Relaxed structures: H4GeNCl3

Hydrostatic pressure was applied to H4GeNCl3. The atoms and the lattice relaxed at each pressure.

H4GeNCl3 (R3), relaxed in rVV10 (VASP) (doubtful: it relaxed to a cell whose proportions differ from the given one's by over 8%):
{"group": "R3", "cell": {"a": 7.166, "c": 10.469}, "sites": [["Cl", "9b", 0.1201, 0.3377, 0.2556], ["Ge", "3a", 0, 0, 0.4647], ["H", "3a", 0, 0, 0.0921], ["H", "9b", 0.1403, 0.0058, 0.9617], ["N", "3a", 0, 0, 0.9934]]}

H4GeNCl3 (R3), relaxed in r2SCAN+D3(BJ) (our DFT code):
{"group": "R3", "cell": {"a": 7.08, "c": 11.069}, "sites": [["Cl", "9b", 0.1216, 0.3455, 0.2457], ["Ge", "3a", 0, 0, 0.4666], ["H", "3a", 0, 0, 0.0918], ["H", "9b", 0.1426, 0.0105, 0.9691], ["N", "3a", 0, 0, 0.9993]]}

H4GeNCl3 (R3), relaxed in PBEsol+D3(BJ) (our DFT code):
{"group": "R3", "cell": {"a": 6.996, "c": 10.598}, "sites": [["Cl", "9b", 0.1176, 0.3403, 0.2519], ["Ge", "3a", 0, 0, 0.4657], ["H", "3a", 0, 0, 0.0933], ["H", "9b", 0.1451, 0.0072, 0.964], ["N", "3a", 0, 0, 0.9955]]}

H4GeNCl3 (R3), relaxed in vdW-DF2 (VASP):
{"group": "R3", "cell": {"a": 7.322, "c": 10.931}, "sites": [["Cl", "9b", 0.1147, 0.3397, 0.2505], ["Ge", "3a", 0, 0, 0.4668], ["H", "3a", 0, 0, 0.0905], ["H", "9b", 0.1377, 0.0083, 0.9656], ["N", "3a", 0, 0, 0.9963]]}

H4GeNCl3 (R3), relaxed in LDA (CP2K):
{"group": "R3", "cell": {"a": 6.885, "c": 10.368}, "sites": [["Cl", "9b", 0.1197, 0.3358, 0.2533], ["Ge", "3a", 0, 0, 0.4647], ["H", "3a", 0, 0, 0.0951], ["H", "9b", 0.1476, 0.0061, 0.9626], ["N", "3a", 0, 0, 0.9947]]}

H4GeNCl3 (R3), at 0.5 GPa, relaxed in HSE06+D3 (VASP):
{"group": "R3", "cell": {"a": 7.076, "c": 10.874}, "sites": [["Cl", "9b", 0.1222, 0.3465, 0.2505], ["Ge", "3a", 0, 0, 0.4684], ["H", "3a", 0, 0, 0.0901], ["H", "9b", 0.1421, 0.009, 0.9654], ["N", "3a", 0, 0, 0.996]]}

H4GeNCl3 (R3), at 0.5 GPa, relaxed in rVV10 (VASP) (doubtful: it relaxed to a cell whose proportions differ from the given one's by over 8%):
{"group": "R3", "cell": {"a": 7.153, "c": 10.148}, "sites": [["Cl", "9b", 0.1238, 0.3358, 0.2619], ["Ge", "3a", 0, 0, 0.4658], ["H", "3a", 0, 0, 0.091], ["H", "9b", 0.1396, 0.0035, 0.9568], ["N", "3a", 0, 0, 0.9892]]}

H4GeNCl3 (R3), at 0.5 GPa, relaxed in r2SCAN+D3(BJ) (our DFT code):
{"group": "R3", "cell": {"a": 7.046, "c": 10.771}, "sites": [["Cl", "9b", 0.126, 0.3435, 0.2499], ["Ge", "3a", 0, 0, 0.467], ["H", "3a", 0, 0, 0.0916], ["H", "9b", 0.1424, 0.0085, 0.9657], ["N", "3a", 0, 0, 0.9966]]}

H4GeNCl3 (R3), at 0.5 GPa, relaxed in PBEsol+D3(BJ) (our DFT code):
{"group": "R3", "cell": {"a": 6.965, "c": 10.392}, "sites": [["Cl", "9b", 0.12, 0.3386, 0.2547], ["Ge", "3a", 0, 0, 0.4654], ["H", "3a", 0, 0, 0.0935], ["H", "9b", 0.1453, 0.006, 0.9618], ["N", "3a", 0, 0, 0.9937]]}

H4GeNCl3 (R3), at 0.5 GPa, relaxed in vdW-DF2 (VASP):
{"group": "R3", "cell": {"a": 7.288, "c": 10.621}, "sites": [["Cl", "9b", 0.1189, 0.3377, 0.2555], ["Ge", "3a", 0, 0, 0.467], ["H", "3a", 0, 0, 0.09], ["H", "9b", 0.1376, 0.0064, 0.9618], ["N", "3a", 0, 0, 0.9931]]}

H4GeNCl3 (R3), at 0.5 GPa, relaxed in r2SCAN+rVV10 (VASP):
{"group": "R3", "cell": {"a": 7.046, "c": 10.438}, "sites": [["Cl", "9b", 0.1317, 0.3417, 0.2567], ["Ge", "3a", 0, 0, 0.4695], ["H", "3a", 0, 0, 0.0901], ["H", "9b", 0.1414, 0.0052, 0.9602], ["N", "3a", 0, 0, 0.9917]]}

H4GeNCl3 (R3), at 0.5 GPa, relaxed in LDA (CP2K):
{"group": "R3", "cell": {"a": 6.868, "c": 10.142}, "sites": [["Cl", "9b", 0.122, 0.3345, 0.2568], ["Ge", "3a", 0, 0, 0.4646], ["H", "3a", 0, 0, 0.0951], ["H", "9b", 0.1473, 0.0046, 0.9598], ["N", "3a", 0, 0, 0.9924]]}

H4GeNCl3 (R3), at 1 GPa, relaxed in HSE06+D3 (VASP):
{"group": "R3", "cell": {"a": 7.046, "c": 10.598}, "sites": [["Cl", "9b", 0.1263, 0.3446, 0.2545], ["Ge", "3a", 0, 0, 0.4686], ["H", "3a", 0, 0, 0.0899], ["H", "9b", 0.1417, 0.0069, 0.9623], ["N", "3a", 0, 0, 0.9934]]}

H4GeNCl3 (R3), at 1 GPa, relaxed in rVV10 (VASP) (doubtful: it relaxed to a cell whose proportions differ from the given one's by over 8%):
{"group": "R3", "cell": {"a": 7.137, "c": 9.915}, "sites": [["Cl", "9b", 0.1264, 0.3344, 0.2667], ["Ge", "3a", 0, 0, 0.466], ["H", "3a", 0, 0, 0.0903], ["H", "9b", 0.1392, 0.002, 0.9532], ["N", "3a", 0, 0, 0.9861]]}

H4GeNCl3 (R3), at 1 GPa, relaxed in r2SCAN+D3(BJ) (our DFT code):
{"group": "R3", "cell": {"a": 7.018, "c": 10.557}, "sites": [["Cl", "9b", 0.129, 0.342, 0.2533], ["Ge", "3a", 0, 0, 0.4676], ["H", "3a", 0, 0, 0.0913], ["H", "9b", 0.1423, 0.0068, 0.9631], ["N", "3a", 0, 0, 0.9943]]}

H4GeNCl3 (R3), at 1 GPa, relaxed in PBEsol+D3(BJ) (our DFT code):
{"group": "R3", "cell": {"a": 6.973, "c": 9.723}, "sites": [["Cl", "9b", 0.1276, 0.3363, 0.2664], ["Ge", "3a", 0, 0, 0.4635], ["H", "3a", 0, 0, 0.0933], ["H", "9b", 0.1437, 0.0027, 0.9532], ["N", "3a", 0, 0, 0.9866]]}

H4GeNCl3 (R3), at 1 GPa, relaxed in vdW-DF2 (VASP):
{"group": "R3", "cell": {"a": 7.268, "c": 10.319}, "sites": [["Cl", "9b", 0.123, 0.3358, 0.2617], ["Ge", "3a", 0, 0, 0.4685], ["H", "3a", 0, 0, 0.0887], ["H", "9b", 0.1368, 0.0038, 0.9569], ["N", "3a", 0, 0, 0.9889]]}

H4GeNCl3 (R3), at 1 GPa, relaxed in r2SCAN+rVV10 (VASP):
{"group": "R3", "cell": {"a": 7.039, "c": 10.121}, "sites": [["Cl", "9b", 0.1364, 0.3412, 0.2617], ["Ge", "3a", 0, 0, 0.4693], ["H", "3a", 0, 0, 0.0901], ["H", "9b", 0.1407, 0.0034, 0.9563], ["N", "3a", 0, 0, 0.9886]]}

H4GeNCl3 (R3), at 1 GPa, relaxed in LDA (CP2K):
{"group": "R3", "cell": {"a": 6.856, "c": 9.941}, "sites": [["Cl", "9b", 0.1238, 0.3335, 0.2601], ["Ge", "3a", 0, 0, 0.4647], ["H", "3a", 0, 0, 0.095], ["H", "9b", 0.147, 0.0032, 0.9573], ["N", "3a", 0, 0, 0.9902]]}

H4GeNCl3 (R3), at 2 GPa, relaxed in HSE06+D3 (VASP):
{"group": "R3", "cell": {"a": 7.059, "c": 9.707}, "sites": [["Cl", "9b", 0.1388, 0.3424, 0.2716], ["Ge", "3a", 0, 0, 0.4709], ["H", "3a", 0, 0, 0.0876], ["H", "9b", 0.139, 0.0015, 0.9489], ["N", "3a", 0, 0, 0.9822]]}

H4GeNCl3 (R3), at 2 GPa, relaxed in rVV10 (VASP):
{"group": "R3", "cell": {"a": 7.109, "c": 9.574}, "sites": [["Cl", "9b", 0.0009, 0.464, 0.9408], ["Ge", "3a", 0, 0, 0.4652], ["H", "3a", 0, 0, 0.0896], ["H", "9b", 0.1389, 0.0003, 0.9477], ["N", "3a", 0, 0, 0.9817]]}

H4GeNCl3 (R3), at 2 GPa, relaxed in r2SCAN+D3(BJ) (our DFT code):
{"group": "R3", "cell": {"a": 7.027, "c": 9.779}, "sites": [["Cl", "9b", 0.1399, 0.3405, 0.2679], ["Ge", "3a", 0, 0, 0.4701], ["H", "3a", 0, 0, 0.0893], ["H", "9b", 0.1398, 0.0017, 0.9514], ["N", "3a", 0, 0, 0.9846]]}

H4GeNCl3 (R3), at 2 GPa, relaxed in PBEsol+D3(BJ) (our DFT code):
{"group": "R3", "cell": {"a": 6.943, "c": 9.38}, "sites": [["Cl", "9b", 0.1306, 0.3335, 0.2737], ["Ge", "3a", 0, 0, 0.4631], ["H", "3a", 0, 0, 0.0927], ["H", "9b", 0.1435, 0.0009, 0.9477], ["N", "3a", 0, 0, 0.982]]}

H4GeNCl3 (R3), at 2 GPa, relaxed in vdW-DF2 (VASP):
{"group": "R3", "cell": {"a": 7.237, "c": 9.871}, "sites": [["Cl", "9b", 0.1283, 0.3335, 0.2711], ["Ge", "3a", 0, 0, 0.4691], ["H", "3a", 0, 0, 0.0873], ["H", "9b", 0.1358, 0.0005, 0.9498], ["N", "3a", 0, 0, 0.9829]]}

H4GeNCl3 (R3), at 2 GPa, relaxed in r2SCAN+rVV10 (VASP):
{"group": "R3", "cell": {"a": 7.037, "c": 9.576}, "sites": [["Cl", "9b", 0.1436, 0.34, 0.2725], ["Ge", "3a", 0, 0, 0.4704], ["H", "3a", 0, 0, 0.089], ["H", "9b", 0.1395, 0.001, 0.9478], ["N", "3a", 0, 0, 0.9817]]}

H4GeNCl3 (R3), at 2 GPa, relaxed in LDA (CP2K):
{"group": "R3", "cell": {"a": 6.838, "c": 9.606}, "sites": [["Cl", "9b", 0.0015, 0.4615, 0.9331], ["Ge", "3a", 0, 0, 0.4651], ["H", "3a", 0, 0, 0.0944], ["H", "9b", 0.1463, 0.0008, 0.9524], ["N", "3a", 0, 0, 0.9861]]}
